Relaxed structures: Ni5Ga3

In Ni5Ga3, every Ni atom was replaced by Ru or Pt. Each began in the structure of Ni5Ga3, and the atoms and the lattice relaxed within its symmetry.

Pt5Ga3 (Cmmm), relaxed in PBE (VASP):
{"group": "Cmmm", "cell": {"a": 7.572, "b": 8.074, "c": 4.004}, "sites": [["Ga", "2a", 0, 0, 0], ["Ga", "4j", 0, 0.2867, 0.5], ["Pt", "2b", 0, 0.5, 0], ["Pt", "4e", 0.25, 0.25, 0], ["Pt", "4h", 0.2073, 0, 0.5]]}

Ru5Ga3 (Cmmm), held on the lattice of Ni5Ga3, spin-polarized, relaxed in PBE (VASP):
{"group": "Cmmm", "cell": {"a": 6.768, "b": 7.548, "c": 3.752}, "sites": [["Ga", "2a", 0, 0, 0], ["Ga", "4j", 0, 0.2647, 0.5], ["Ru", "2b", 0, 0.5, 0], ["Ru", "4e", 0.25, 0.25, 0], ["Ru", "4h", 0.231, 0, 0.5]]}
